Computed properties of AlHfTi2N4 (P2/m)

This crystal was built from ScHfTi2N4 (P2/m) by replacing Sc by Al.

Method
r2SCAN: meta-GGA DFT (VASP), gave the structure
RPA@r2SCAN: random-phase approximation (VASP), at the r2SCAN geometry
PET-OMat-S: machine-learned potential, relaxed for itself

Computing times, on virtual CPUs of a shared Intel Xeon server
Method | k-points | One run
r2SCAN (VASP) | 8×13×8 | not given
r2SCAN (GPAW) | 8×13×8 | 9.2 min on 8 CPUs
RPA@r2SCAN (VASP) | n/a | not given
PET-OMat-S | n/a | under 1 s on 1 CPU
One run is the wall time to compute the 8-atom cell from scratch, at fixed geometry with those k-points, plus any analysis of its bands, orbitals and charges, which differs between methods. The RPA's time for a cell covers about twenty starts of its program, on the primitive cell and several k-meshes, which count as one run.

The RPA's numerical error is about 5 meV per atom in a crystal with a clear gap and 15 in one without, or at times three times that, so it doesn't resolve smaller differences. The density of states is a broadened average over interpolated bands, and can be 20% or more from the value at the Fermi level itself.

Structure
The crystal is monoclinic (P2/m). Its primitive cell in JSON:
{"lattice_angstrom": [[5.2723, 0.0, 0.0128], [0.0, 3.0142, 0.0], [-1.7437, 0.0, 4.9538]], "species": ["N", "N", "N", "N", "Al", "Ti", "Ti", "Hf"], "fractional": [[0.2479, 0.0, 0.7653], [0.7521, 0.0, 0.2347], [0.2365, 0.5, 0.2301], [0.7635, 0.5, 0.7699], [0.0, 0.0, 0.0], [0.5, 0.5, 0.0], [0.5, 0.0, 0.5], [0.0, 0.5, 0.5]]}

Properties
Formation energy (eV/atom): r2SCAN gives −1.744, RPA@r2SCAN gives −1.571, PET-OMat-S gives −1.560
Volume per atom (Å³): r2SCAN gives 9.85, PET-OMat-S gives 9.99
Bulk modulus (GPa): PET-OMat-S gives 250
Density of states at E_F (states/eV per atom): r2SCAN gives 0.37

It has no band gap in r2SCAN, and the states at the Fermi level are mainly Ti d.

Stability
At 0 K, PET-OMat-S finds no imaginary vibration in a supercell of 64 atoms.